Relaxed structures from a DFT study of interstitial W in As2Se3 (C2/m)

They can include metastable forms and reference structures, such as a clean host or a free molecule. Learned potentials proposed many of the starting structures, and made any amorphous part.

A periodic cell (As20Se30W, charge +4), relaxed in r2SCAN+rVV10 with forces of up to 0.18 eV/Å left:
51
Lattice="-0.8078 0 9.4708 6.8407 -9.333 0.0162 6.8407 9.333 0.0162" pbc="T T T"
Se 5.082 -1.872 0.193
Se 5.071 -5.515 0.304
Se 5.066 1.778 0.316
Se 11.812 -0.05 0.397
Se 4.967 5.644 0.387
As 9.576 -4.051 1.225
As 9.582 0.307 1.224
As 2.673 -1.871 1.265
As 2.657 1.706 1.272
As 9.497 3.884 1.284
W 8.23 -1.872 1.816
Se 6.994 -7.557 2.469
Se 7.004 3.815 2.469
Se 7.059 7.461 2.581
Se 6.765 -3.614 2.747
Se 6.771 -0.121 2.742
Se 10.09 1.769 3.117
Se 3.241 3.82 3.103
Se 3.341 -3.801 3.23
Se 3.336 0.062 3.223
Se 10.131 -1.875 3.363
As 7.766 -5.63 3.822
As 7.776 1.886 3.825
As 1.051 0.004 3.963
As 7.899 5.588 3.981
As 8.564 -1.874 5.184
As 4.891 -1.868 5.346
As 4.912 -5.621 5.395
As 4.924 1.891 5.402
As 11.841 -0.013 5.503
As 5.005 5.602 5.491
Se 2.651 -1.864 6.231
Se 9.496 -3.801 6.301
Se 9.493 0.057 6.301
Se 2.673 1.954 6.274
Se 9.506 3.641 6.289
Se 5.839 -3.759 6.731
Se 5.842 0.022 6.735
Se 5.874 -7.488 6.826
Se 5.883 3.748 6.835
Se 5.908 7.462 6.871
As 3.403 -3.665 8.079
As 3.402 -0.079 8.078
As 10.278 2.117 8.206
As 3.431 3.474 8.198
As 10.209 -1.873 8.3
Se 7.677 -1.874 8.86
Se 7.861 -5.659 9.101
Se 1.022 -0.068 9.13
Se 7.862 1.92 9.108
Se 7.861 5.653 9.145

A periodic cell (As20Se30W, charge +2, net moment 2 μB), relaxed in r2SCAN+rVV10 with forces of up to 0.13 eV/Å left:
51
Lattice="-0.8078 0 9.4708 6.8407 -9.333 0.0162 6.8407 9.333 0.0162" pbc="T T T"
Se 5.207 -5.427 0.241
W 7.202 -3.519 0.157
Se 5.081 -1.909 0.277
Se 11.794 0.007 0.344
Se 5.069 1.88 0.344
Se 4.708 5.524 0.399
As 2.412 -1.886 1.243
As 9.42 0.029 1.197
As 9.666 3.956 1.347
As 2.751 1.637 1.364
As 9.245 -4.001 1.598
Se 6.733 -3.585 2.69
Se 7.027 0.215 2.69
Se 7.103 7.406 2.667
Se 7.208 3.733 2.777
Se 7.187 -7.469 2.945
Se 10.005 -1.987 2.971
Se 3.484 -0.025 3.109
Se 3.466 -3.681 3.21
Se 10.428 1.806 3.362
Se 3.741 3.628 3.498
As 7.8 -1.76 3.926
As 1.272 -0.072 4.103
As 8.072 1.898 4.169
As 8.113 5.606 4.179
As 8.359 -5.898 4.491
As 4.595 -5.954 5.007
As 4.753 2.086 5.159
As 11.757 -0.197 5.454
As 4.862 5.653 5.461
As 5.079 -1.765 5.657
Se 2.493 1.814 6.085
Se 2.76 -1.82 6.194
Se 9.395 3.71 6.237
Se 9.411 -3.64 6.344
Se 9.485 -0.042 6.342
Se 5.8 -7.579 6.533
Se 5.717 3.779 6.719
Se 5.804 -3.721 7.027
Se 5.86 0.119 6.996
Se 5.832 7.418 6.98
As 3.376 -3.751 7.964
As 10.147 1.724 8.076
As 3.149 3.899 8.139
As 10.213 -1.906 8.252
As 3.752 0.005 8.278
Se 7.588 -5.677 8.93
Se 7.702 -1.537 8.949
Se 7.911 1.975 9.098
Se 7.762 5.546 9.232
Se 0.961 0.011 9.255

A periodic cell (As20Se30W), relaxed in r2SCAN+rVV10 with forces of up to 0.16 eV/Å left:
51
Lattice="-0.8078 0 9.4708 6.8407 -9.333 0.0162 6.8407 9.333 0.0162" pbc="T T T"
Se 5.315 5.605 0.127
Se 5.081 -5.611 0.241
Se 5.086 -1.859 0.246
Se 12.011 -0.037 0.215
Se 5.166 1.912 0.19
As 9.833 -3.725 1.093
As 9.604 -0.039 1.235
As 2.76 1.908 1.212
As 2.727 -1.84 1.365
As 9.558 3.704 1.391
Se 7.019 -3.734 2.514
Se 7.249 -7.44 2.798
Se 7.25 -0.025 2.799
Se 7.25 3.643 2.813
Se 7.261 7.553 2.818
Se 3.525 -3.73 3.276
Se 10.493 -1.944 3.296
Se 3.643 -0.015 3.308
Se 10.481 1.874 3.324
Se 3.65 3.801 3.288
As 8.118 5.598 4.136
As 7.173 -5.479 4.229
As 7.174 -1.989 4.23
As 1.452 0.022 4.248
As 8.29 1.842 4.263
W 9.068 -3.734 4.432
As 4.777 5.587 4.516
As 4.565 -5.595 5.331
As 4.571 -1.875 5.33
As 11.664 0.001 5.328
As 4.826 1.865 5.314
Se 9.453 -0.029 6.264
Se 2.615 1.889 6.26
Se 2.333 -1.835 6.437
Se 9.173 3.703 6.458
Se 5.732 3.73 6.635
Se 5.743 7.478 6.64
Se 5.697 -7.358 6.724
Se 8.869 -3.733 6.686
Se 5.694 -0.106 6.727
Se 5.535 -3.735 6.8
As 3.701 3.65 8.047
As 10.56 -1.78 8.065
As 3.369 -0.052 8.053
As 10.215 1.911 8.069
As 3.365 -3.733 8.225
Se 7.913 -5.604 9.287
Se 7.91 -1.867 9.293
Se 1.014 0.055 9.297
Se 7.855 1.813 9.317
Se 7.79 5.597 9.419

A periodic cell (As20Se30W, charge -2), relaxed in r2SCAN+rVV10 with forces of up to 0.13 eV/Å left:
51
Lattice="-0.8078 0 9.4708 6.8407 -9.333 0.0162 6.8407 9.333 0.0162" pbc="T T T"
Se 5.363 5.601 0.082
Se 5.2 1.871 0.247
Se 5.133 -5.593 0.276
Se 5.133 -1.881 0.276
Se 12.043 0.002 0.254
As 9.992 -3.722 1.261
As 9.557 -0.033 1.33
As 2.718 1.896 1.309
As 2.797 -1.868 1.387
As 9.638 3.727 1.396
Se 7.24 -3.734 2.393
Se 7.232 -7.554 2.673
Se 7.241 0.08 2.677
Se 7.216 3.672 2.661
Se 7.218 7.516 2.659
Se 3.451 -3.735 3.301
Se 10.52 -1.972 3.251
Se 3.569 -0.022 3.309
Se 10.417 1.882 3.322
Se 3.681 3.839 3.251
As 7.928 5.594 4.045
As 1.285 0.034 4.072
As 8.139 1.831 4.092
As 7.151 -5.211 4.278
As 7.15 -2.241 4.267
W 9.126 -3.728 4.469
As 4.886 5.587 4.691
As 11.653 0.022 5.346
As 4.799 1.847 5.327
As 4.485 -5.59 5.381
As 4.488 -1.873 5.38
Se 9.444 -0.012 6.307
Se 2.594 1.874 6.3
Se 2.326 -1.844 6.505
Se 9.163 3.711 6.511
Se 5.689 3.781 6.547
Se 5.698 7.426 6.558
Se 5.757 -7.383 6.659
Se 5.757 -0.078 6.659
Se 5.508 -3.732 6.796
Se 8.911 -3.735 6.805
As 10.434 -1.812 8.095
As 3.573 3.677 8.087
As 3.33 -3.732 8.197
As 3.416 0.014 8.173
As 10.257 1.853 8.185
Se 7.993 -5.637 9.301
Se 7.997 -1.838 9.305
Se 1.106 0.036 9.275
Se 7.945 1.829 9.287
Se 7.832 5.597 9.391

A periodic cell (As20Se30W, charge +6), relaxed in r2SCAN+rVV10 with forces of up to 0.20 eV/Å left:
51
Lattice="-0.8078 0 9.4708 6.8407 -9.333 0.0162 6.8407 9.333 0.0162" pbc="T T T"
Se 4.712 -1.862 0.09
Se 5.003 -5.542 0.217
Se 4.979 1.801 0.224
Se 11.947 0.05 0.378
Se 5.103 5.516 0.357
As 2.328 -1.876 1.313
As 2.606 1.776 1.285
As 9.447 3.82 1.305
As 9.61 -3.895 1.525
W 6.656 -1.844 1.452
As 9.642 0.105 1.578
Se 7.006 7.455 2.645
Se 7.171 -7.484 2.816
Se 7.126 -3.677 2.78
Se 7.128 -0.04 2.821
Se 7.199 3.713 2.816
Se 3.435 -0.074 3.047
Se 3.44 -3.649 3.063
Se 3.645 3.666 3.122
Se 10.538 1.906 3.199
Se 10.569 -1.881 3.275
As 1.233 -0.075 4.053
As 8.074 5.653 4.064
As 8.376 -5.928 4.338
As 8.415 2.175 4.369
As 8.689 -1.879 4.723
As 4.907 -5.54 5.306
As 4.749 -1.861 5.314
As 11.716 0.103 5.349
As 4.914 1.827 5.306
As 4.946 5.546 5.411
Se 2.52 1.863 6.044
Se 9.365 3.747 6.08
Se 9.491 -3.757 6.202
Se 2.501 -1.869 6.206
Se 9.463 0.007 6.227
Se 5.787 -7.37 6.69
Se 5.692 -0.008 6.741
Se 5.797 3.63 6.738
Se 5.692 -3.705 6.75
Se 5.699 7.467 6.959
As 3.204 -3.826 8.038
As 3.155 0.061 8.008
As 10.494 -1.882 8.285
As 10.184 1.891 8.347
As 3.347 3.688 8.319
Se 0.872 0.051 9.108
Se 7.728 5.511 9.145
Se 7.879 -5.537 9.252
Se 7.899 1.799 9.292
Se 7.584 -1.841 9.422

A periodic cell (As20Se30W, charge -1, net moment 1 μB), relaxed in r2SCAN+rVV10 with forces of up to 0.19 eV/Å left:
51
Lattice="-0.8078 0 9.4708 6.8407 -9.333 0.0162 6.8407 9.333 0.0162" pbc="T T T"
Se 5.328 5.601 0.101
Se 5.12 -5.613 0.249
Se 5.122 -1.857 0.25
Se 12.031 -0.023 0.22
Se 5.19 1.894 0.205
As 9.954 -3.724 1.25
As 9.611 -0.047 1.301
As 2.775 1.91 1.279
As 2.776 -1.853 1.364
As 9.616 3.716 1.378
Se 7.115 -3.734 2.497
Se 7.265 -7.483 2.735
Se 7.266 0.018 2.734
Se 7.241 3.655 2.711
Se 7.24 7.54 2.706
Se 3.685 3.84 3.248
Se 3.508 -3.735 3.292
Se 10.525 -1.974 3.254
Se 3.606 -0.012 3.297
Se 10.449 1.875 3.31
As 1.361 0.034 4.129
As 8.056 5.599 4.059
As 8.209 1.83 4.151
As 7.195 -5.382 4.269
As 7.193 -2.079 4.266
W 9.085 -3.731 4.45
As 4.833 5.588 4.693
As 11.627 -0.003 5.34
As 4.777 1.867 5.32
As 4.53 -5.605 5.355
As 4.532 -1.864 5.352
Se 9.415 -0.021 6.292
Se 2.568 1.883 6.281
Se 2.329 -1.847 6.486
Se 9.168 3.714 6.499
Se 5.66 3.776 6.579
Se 5.668 7.428 6.588
Se 5.721 -7.395 6.684
Se 5.72 -0.069 6.681
Se 5.533 -3.734 6.764
Se 8.885 -3.733 6.763
As 10.42 -1.805 8.102
As 3.381 -0.03 8.114
As 10.221 1.892 8.13
As 3.564 3.67 8.087
As 3.349 -3.733 8.188
Se 7.967 -5.636 9.311
Se 7.967 -1.838 9.313
Se 1.075 0.026 9.293
Se 7.914 1.837 9.308
Se 7.83 5.599 9.377

A periodic cell (As20Se30W, charge +1, net moment 1 μB), relaxed in r2SCAN+rVV10 with forces of up to 0.11 eV/Å left:
51
Lattice="-0.8078 0 9.4708 6.8407 -9.333 0.0162 6.8407 9.333 0.0162" pbc="T T T"
Se 4.97 -5.6 0.238
Se 4.969 -1.866 0.237
Se 5.069 1.857 0.235
Se 11.909 0.012 0.255
Se 5.063 5.601 0.268
As 9.602 -3.732 0.92
As 2.63 -1.863 1.347
As 9.615 -0.07 1.439
As 2.777 1.932 1.42
As 9.473 3.729 1.36
Se 6.777 -3.737 2.577
Se 7.135 -7.396 2.743
Se 7.137 -0.072 2.747
Se 7.173 3.659 2.84
Se 7.171 7.536 2.835
Se 3.499 -3.733 3.223
Se 10.652 -1.779 3.218
Se 3.814 3.646 3.201
Se 3.539 0.059 3.258
Se 10.383 1.805 3.276
W 9.219 -3.735 3.412
As 7.363 -5.445 4.242
As 7.364 -2.027 4.243
As 1.282 0.055 4.151
As 8.128 1.808 4.173
As 8.172 5.596 4.222
As 11.544 0.03 5.307
As 4.698 1.842 5.287
As 4.673 -5.605 5.413
As 4.675 -1.861 5.414
As 5.233 5.6 5.531
Se 9.725 -3.733 5.997
Se 2.39 -1.84 6.32
Se 9.351 -0.073 6.302
Se 2.506 1.94 6.285
Se 9.228 3.706 6.334
Se 5.677 -7.42 6.759
Se 5.61 -3.733 6.814
Se 5.676 -0.045 6.759
Se 5.828 3.605 6.891
Se 5.829 7.592 6.897
As 10.329 -1.725 8.094
As 3.483 3.591 8.075
As 3.26 -3.733 8.151
As 3.244 -0.026 8.165
As 10.083 1.889 8.184
Se 7.87 -5.607 9.187
Se 7.868 -1.86 9.189
Se 0.966 0.039 9.293
Se 7.808 1.828 9.307
Se 7.742 5.598 9.368

A periodic cell (As20Se30W, charge +3, net moment 1 μB), relaxed in r2SCAN+rVV10 with forces of up to 0.14 eV/Å left:
51
Lattice="-0.8078 0 9.4708 6.8407 -9.333 0.0162 6.8407 9.333 0.0162" pbc="T T T"
W 7.205 -3.535 0.114
Se 5.055 -2.011 0.214
Se 5.128 -5.454 0.269
Se 11.821 0.031 0.341
Se 5.104 1.839 0.284
Se 4.783 5.591 0.315
As 2.444 -1.922 1.32
As 9.508 0.167 1.355
As 2.807 1.6 1.377
As 9.565 3.851 1.389
As 9.34 -3.988 1.509
Se 6.815 -3.678 2.632
Se 7.002 0.099 2.583
Se 7.151 3.756 2.684
Se 7.127 7.398 2.686
Se 7.225 -7.517 2.94
Se 10.078 -1.959 3.029
Se 3.533 -0.059 3.121
Se 3.46 -3.734 3.209
Se 10.26 1.807 3.154
Se 3.732 3.635 3.479
As 7.862 -1.813 3.891
As 7.977 1.856 4.042
As 1.306 -0.087 4.132
As 8.113 5.567 4.179
As 8.34 -5.916 4.461
As 4.73 2.106 5.152
As 4.828 5.699 5.422
As 4.908 -5.65 5.486
As 11.776 -0.047 5.489
As 4.926 -1.814 5.551
Se 2.49 1.811 6.084
Se 2.64 -1.872 6.213
Se 9.474 3.66 6.189
Se 9.4 -3.641 6.329
Se 9.503 0.035 6.3
Se 5.678 3.816 6.728
Se 5.878 -7.516 6.798
Se 5.842 -3.747 6.93
Se 5.818 -0.012 6.927
Se 5.774 7.491 6.954
As 3.199 -3.75 8.062
As 3.243 3.917 8.117
As 10.134 -1.831 8.18
As 3.71 -0.017 8.245
As 10.177 1.78 8.15
Se 7.587 -1.569 8.957
Se 7.612 -5.65 9.079
Se 7.891 1.951 9.152
Se 7.747 5.587 9.183
Se 1.013 -0.006 9.282

A periodic cell (As20Se30W, charge +3, net moment 3 μB), relaxed in r2SCAN+rVV10:
51
Lattice="-0.8078 0 9.4708 6.8407 -9.333 0.0162 6.8407 9.333 0.0162" pbc="T T T"
Se 5.051 -5.608 0.32
Se 5.034 -1.85 0.328
Se 11.838 0.024 0.296
Se 4.975 1.837 0.293
Se 4.951 5.597 0.368
As 9.332 -3.726 0.986
As 2.729 -1.925 1.261
As 9.494 0.117 1.281
As 2.633 1.739 1.279
As 9.59 3.793 1.278
Se 7.074 -7.396 2.823
Se 7.082 -3.73 2.773
Se 7.083 -0.066 2.804
Se 7.102 3.904 2.79
Se 7.088 7.282 2.806
W 5.082 5.588 2.964
Se 3.599 -3.728 3.174
Se 10.403 -1.746 3.211
Se 3.356 0.009 3.216
Se 3.555 3.594 3.199
Se 10.208 1.858 3.266
As 8.103 -5.508 4.142
As 8.102 -1.95 4.133
As 1.17 0.117 4.177
As 8 1.765 4.179
As 8.272 5.598 4.223
As 4.865 -5.587 5.389
As 4.877 -1.872 5.407
As 11.645 0.035 5.37
As 4.818 1.839 5.382
As 4.846 5.593 5.537
Se 9.411 -3.732 6.231
Se 2.633 -1.867 6.291
Se 9.401 0.005 6.317
Se 2.556 1.862 6.294
Se 9.473 3.736 6.314
Se 5.779 -7.471 6.784
Se 5.813 -3.73 6.776
Se 5.777 0.009 6.817
Se 5.812 3.684 6.77
Se 5.801 7.508 6.757
As 3.384 -3.734 8.107
As 10.155 -1.709 8.132
As 3.3 3.581 8.145
As 3.376 -0.06 8.167
As 10.235 1.926 8.179
Se 7.795 -5.64 9.058
Se 7.803 -1.809 9.063
Se 0.994 -0.062 9.166
Se 7.853 1.921 9.184
Se 7.882 5.587 9.165

A periodic cell (As20Se30W, charge +5, net moment 1 μB), relaxed in r2SCAN+rVV10 with forces of up to 0.11 eV/Å left:
51
Lattice="-0.8078 0 9.4708 6.8407 -9.333 0.0162 6.8407 9.333 0.0162" pbc="T T T"
Se 5.049 -1.871 0.217
Se 5.062 -5.512 0.293
Se 5.058 1.773 0.303
Se 11.829 -0.033 0.384
Se 4.984 5.628 0.374
As 9.599 -4.087 1.212
As 9.604 0.345 1.21
As 2.659 -1.87 1.266
As 2.654 1.693 1.277
As 9.497 3.896 1.289
W 8.268 -1.871 1.839
Se 6.997 -7.552 2.492
Se 7.005 3.809 2.489
Se 7.046 7.461 2.581
Se 6.798 -3.655 2.716
Se 6.801 -0.081 2.709
Se 10.127 1.775 3.11
Se 3.28 3.814 3.095
Se 3.354 -3.787 3.207
Se 3.351 0.048 3.202
Se 10.179 -1.872 3.351
As 7.812 -5.631 3.842
As 7.819 1.888 3.841
As 1.068 -0.006 3.962
As 7.912 5.595 3.979
As 8.55 -1.872 5.131
As 4.873 -1.869 5.314
As 4.916 -5.601 5.386
As 4.925 1.867 5.393
As 11.824 -0.005 5.535
As 4.986 5.595 5.522
Se 2.643 -1.867 6.242
Se 9.476 -3.801 6.287
Se 9.476 0.06 6.287
Se 2.674 1.928 6.265
Se 9.511 3.668 6.281
Se 5.822 -3.733 6.732
Se 5.826 -0.006 6.736
Se 5.867 -7.468 6.828
Se 5.871 3.728 6.836
Se 5.809 7.461 6.985
As 3.387 -3.657 8.085
As 3.388 -0.086 8.085
As 10.272 2.138 8.191
As 3.424 3.452 8.181
As 10.21 -1.872 8.316
Se 7.605 -1.874 8.919
Se 7.862 -5.67 9.093
Se 1.017 -0.061 9.124
Se 7.864 1.931 9.096
Se 7.858 5.648 9.139

A periodic cell (As20Se30W, charge +6), relaxed in r2SCAN+rVV10 with forces of up to 0.13 eV/Å left:
51
Lattice="-0.8078 0 9.4708 6.8407 -9.333 0.0162 6.8407 9.333 0.0162" pbc="T T T"
Se 11.788 -0.072 0.195
Se 5.064 -5.757 0.291
Se 4.995 1.927 0.35
Se 4.972 5.674 0.287
Se 5.044 -1.837 0.452
As 2.799 -2.262 1.231
As 9.383 0.01 1.253
As 2.718 2.228 1.314
As 9.491 3.549 1.291
As 9.446 -3.555 1.352
W 1.457 -0.027 1.915
Se 7.025 3.693 2.484
Se 7.016 0.036 2.577
Se 6.821 -7.716 2.685
Se 6.853 7.497 2.825
Se 7.093 -3.664 2.852
Se 3.348 -3.716 3.108
Se 10.25 -1.829 3.134
Se 3.485 3.712 3.108
Se 10.169 1.894 3.199
Se 3.432 -0.049 3.384
As 7.896 5.532 3.899
As 7.878 1.888 3.962
As 8.014 -1.717 4.06
As 8.231 -5.288 4.32
As 1.747 -0.042 5.116
As 11.655 -0.028 5.325
As 4.867 5.577 5.305
As 4.935 -5.676 5.365
As 5.019 -1.92 5.562
As 4.968 1.849 5.564
Se 9.343 -3.795 6.044
Se 9.408 0.022 6.242
Se 2.683 -1.962 6.316
Se 2.638 1.885 6.308
Se 9.529 3.775 6.298
Se 5.812 -7.54 6.736
Se 5.691 7.399 6.718
Se 5.913 -3.823 6.805
Se 5.777 3.78 6.846
Se 5.766 -0.027 7.084
As 10.088 -1.749 8.118
As 10.19 1.78 8.098
As 3.44 -4.065 8.174
As 3.394 3.876 8.295
As 3.445 -0.055 8.369
Se 0.717 -0.038 9.01
Se 7.815 1.849 9.096
Se 7.911 5.533 9.082
Se 7.797 -5.597 9.207
Se 7.738 -1.847 9.182

A periodic cell (As20Se30W, charge +6), relaxed in r2SCAN+rVV10 with forces of up to 0.18 eV/Å left:
51
Lattice="-0.8078 0 9.4708 6.8407 -9.333 0.0162 6.8407 9.333 0.0162" pbc="T T T"
Se 5.217 1.847 0.203
Se 5.049 -1.978 0.297
Se 5.061 5.671 0.271
Se 4.907 -5.61 0.371
Se 11.754 -0.028 0.379
As 2.338 1.858 0.988
As 9.414 0.029 1.329
As 9.405 3.657 1.33
As 9.507 -3.63 1.36
As 2.658 -2.03 1.372
Se 7.161 -7.488 2.503
W 5.309 1.845 2.738
Se 7.244 -3.851 2.895
Se 7.233 7.542 2.911
Se 6.892 0.161 3.087
Se 10.525 1.853 3.105
Se 6.886 3.542 3.067
Se 3.488 -3.738 3.158
Se 10.346 -1.913 3.181
Se 3.61 -0.07 3.203
Se 3.605 3.755 3.214
As 1.302 0.131 4.048
As 8.134 -5.777 4.065
As 8.37 -2.228 4.481
As 8.651 1.851 4.541
As 8.364 5.924 4.505
As 4.875 -1.887 5.284
As 4.862 5.576 5.271
As 4.969 -5.652 5.438
As 11.809 0.019 5.443
As 4.906 1.839 5.476
Se 9.406 -3.838 6.177
Se 2.568 -1.8 6.154
Se 9.474 0.005 6.188
Se 9.473 3.701 6.192
Se 2.68 1.844 6.313
Se 5.837 -0.092 6.705
Se 5.818 3.781 6.707
Se 5.735 -3.758 6.819
Se 5.731 7.456 6.8
Se 5.796 -7.484 6.905
As 3.363 -0.046 8.249
As 10.182 1.843 8.232
As 3.367 3.744 8.205
As 3.37 -3.732 8.273
As 10.218 -1.911 8.275
Se 7.802 -5.586 9.065
Se 0.965 -0.032 9.05
Se 7.818 1.836 9.172
Se 7.799 -1.918 9.272
Se 7.792 5.608 9.274

A periodic cell (As20Se30W, charge +2), relaxed in r2SCAN+rVV10:
51
Lattice="-0.8078 0 9.4708 6.8407 -9.333 0.0162 6.8407 9.333 0.0162" pbc="T T T"
Se 5.073 -1.686 0.108
Se 5.097 5.602 0.231
Se 5.066 -5.608 0.297
Se 11.903 0.048 0.28
Se 4.961 1.905 0.403
As 9.561 -3.612 1.309
As 2.423 -2.005 1.288
As 9.547 0.062 1.279
As 9.592 3.674 1.331
As 2.636 2.09 1.495
Se 7.036 7.133 2.392
Se 7.15 -3.619 2.612
Se 7.087 3.634 2.621
Se 7.111 -0.003 2.652
Se 7.142 -7.321 2.958
Se 3.407 -3.791 3.117
Se 10.296 1.889 3.13
Se 3.556 3.769 3.2
Se 10.344 -1.817 3.266
Se 3.494 0.077 3.382
As 7.957 5.532 3.942
As 8.082 -1.793 4.047
As 8.023 1.855 4.029
As 8.119 -5.402 4.11
As 1.284 0.079 4.25
As 5.055 -2.161 5.246
As 5.116 1.971 5.162
As 4.809 -5.7 5.398
As 11.596 -0.042 5.372
As 4.919 5.649 5.43
W 3.203 0.564 5.973
Se 2.76 -1.979 6.099
Se 9.505 -3.685 6.306
Se 9.385 -0.005 6.327
Se 9.42 3.76 6.312
Se 1.823 2.315 6.451
Se 5.671 -0.107 6.557
Se 5.931 -3.885 6.718
Se 5.836 7.532 6.739
Se 5.658 -7.518 6.827
Se 5.754 3.752 6.819
As 10.141 1.879 8.12
As 3.44 -3.744 8.175
As 10.246 -1.789 8.181
As 3.364 3.887 8.186
As 3.135 0.131 8.526
Se 7.933 5.625 9.072
Se 7.897 -1.866 9.161
Se 7.809 1.815 9.18
Se 7.826 -5.496 9.328
Se 0.869 0.038 9.314

A periodic cell (As20Se30W, charge +2, net moment 2 μB), relaxed in r2SCAN+rVV10 with forces of up to 0.13 eV/Å left:
51
Lattice="-0.8078 0 9.4708 6.8407 -9.333 0.0162 6.8407 9.333 0.0162" pbc="T T T"
Se 5.031 -1.725 0.15
Se 5.186 5.627 0.207
Se 5.038 -5.586 0.332
Se 11.899 0.086 0.287
Se 5 1.891 0.366
As 9.332 -3.58 1.316
As 2.484 -1.994 1.264
As 9.529 0.117 1.306
As 9.563 3.68 1.308
As 2.67 2.043 1.473
Se 7.124 -3.511 2.497
Se 7.056 7.307 2.517
Se 7.089 0.048 2.644
Se 7.025 3.699 2.574
Se 7.178 -7.398 3.013
Se 3.373 -3.774 3.047
Se 10.223 1.939 3.124
Se 3.557 -0.02 3.306
Se 10.284 -1.791 3.359
Se 3.578 3.709 3.39
As 7.956 5.521 3.949
As 7.982 -1.8 4.019
As 7.921 1.908 4.034
As 1.313 0.006 4.136
As 8.2 -5.612 4.42
As 4.974 2.094 4.903
As 11.574 -0.024 5.339
As 5.188 -2.209 5.39
As 4.861 5.741 5.368
As 4.85 -5.664 5.453
W 3.317 0.451 5.916
Se 2.823 -2.049 6.064
Se 9.482 -3.655 6.334
Se 9.388 0.028 6.332
Se 9.422 3.76 6.278
Se 1.866 2.226 6.435
Se 5.761 -0.179 6.562
Se 5.699 3.735 6.655
Se 5.863 7.564 6.688
Se 5.647 -7.519 6.847
Se 5.95 -3.971 6.909
As 10.101 1.837 8.061
As 3.422 -3.769 8.22
As 3.428 3.951 8.152
As 10.338 -1.822 8.276
As 3.191 0.118 8.473
Se 7.924 -1.868 9.141
Se 7.875 5.656 9.076
Se 7.769 1.782 9.153
Se 0.918 0.132 9.28
Se 7.827 -5.504 9.369

A periodic cell (As20Se30W, charge +1, net moment 1 μB), relaxed in r2SCAN+rVV10:
51
Lattice="-0.8078 0 9.4708 6.8407 -9.333 0.0162 6.8407 9.333 0.0162" pbc="T T T"
Se 5.07 -1.839 0.087
Se 5.109 -5.503 0.171
Se 5.003 1.821 0.296
Se 5.11 5.497 0.306
Se 11.818 0.006 0.465
As 9.662 3.841 0.971
As 2.627 1.875 1.223
As 2.721 -1.714 1.264
As 9.443 -0.071 1.259
As 9.64 -3.787 1.398
Se 7.229 -3.841 2.637
Se 6.903 -0.282 2.586
Se 7.066 -7.393 2.737
Se 7.165 7.488 2.771
Se 7.09 3.505 2.904
Se 4.176 -3.368 3.023
Se 3.429 0.042 3.132
Se 3.543 3.716 3.147
Se 10.28 -1.848 3.189
Se 10.05 1.691 3.369
W 9.543 4.225 3.509
As 8.011 -1.975 4.009
As 1.174 0.083 4.032
As 8.181 -5.662 4.126
As 7.691 1.506 4.065
As 7.888 5.831 4.51
As 4.599 -5.732 5.108
As 4.756 -1.942 5.14
As 5.003 5.598 5.431
As 4.921 1.88 5.481
As 11.866 -0.034 5.627
Se 2.481 -1.936 6.067
Se 9.269 3.693 6.119
Se 2.622 1.9 6.157
Se 9.518 -3.699 6.347
Se 5.659 -3.809 6.402
Se 9.565 -0.052 6.397
Se 5.816 3.747 6.831
Se 5.866 7.378 6.902
Se 5.792 0.176 6.99
Se 5.924 -7.776 7.182
As 3.368 -3.652 7.895
As 10.164 -1.941 8.148
As 3.523 0.097 8.145
As 3.354 3.802 8.14
As 10.481 1.696 8.233
Se 7.85 -1.914 9.14
Se 7.888 5.609 9.054
Se 7.845 -5.562 9.185
Se 0.941 -0.028 9.247
Se 7.829 1.998 9.311

A periodic cell (As20Se30W), relaxed in r2SCAN+rVV10 with forces of up to 0.17 eV/Å left:
51
Lattice="-0.8078 0 9.4708 6.8407 -9.333 0.0162 6.8407 9.333 0.0162" pbc="T T T"
Se 5.078 -1.874 0.093
Se 5.091 -5.485 0.215
Se 5.013 1.824 0.349
Se 5.119 5.519 0.319
Se 11.783 0.021 0.483
As 9.629 3.839 1.008
As 2.77 -1.7 1.245
As 9.376 -0.049 1.213
As 2.632 1.846 1.186
As 9.671 -3.805 1.448
Se 6.847 -0.37 2.529
Se 7.237 -3.874 2.665
Se 7.041 -7.379 2.759
Se 7.14 7.491 2.779
Se 7.012 3.481 2.877
Se 4.163 -3.394 3.028
Se 3.427 0.035 3.129
Se 10.272 -1.836 3.207
Se 3.56 3.71 3.17
Se 9.967 1.671 3.359
W 9.463 4.236 3.499
As 7.991 -1.972 4.001
As 1.163 0.084 4.012
As 7.601 1.474 3.977
As 8.197 -5.676 4.152
As 7.905 5.883 4.537
As 4.501 -5.781 5.039
As 4.723 -2.039 5.116
As 5.106 5.651 5.386
As 4.994 1.874 5.531
As 11.905 0.037 5.659
Se 2.501 -1.931 6.063
Se 9.197 3.645 6.117
Se 2.68 1.894 6.156
Se 5.621 -3.918 6.332
Se 9.562 -3.686 6.354
Se 9.593 -0.026 6.385
Se 5.853 3.804 6.802
Se 5.891 7.427 6.91
Se 5.941 0.297 7.132
Se 5.944 -7.716 7.249
As 3.313 -3.717 7.843
As 3.353 3.839 8.114
As 10.166 -1.925 8.15
As 3.7 0.105 8.165
As 10.482 1.727 8.266
Se 7.855 -1.929 9.117
Se 7.861 5.601 9.053
Se 7.872 -5.551 9.168
Se 0.977 -0.04 9.231
Se 7.785 1.99 9.287
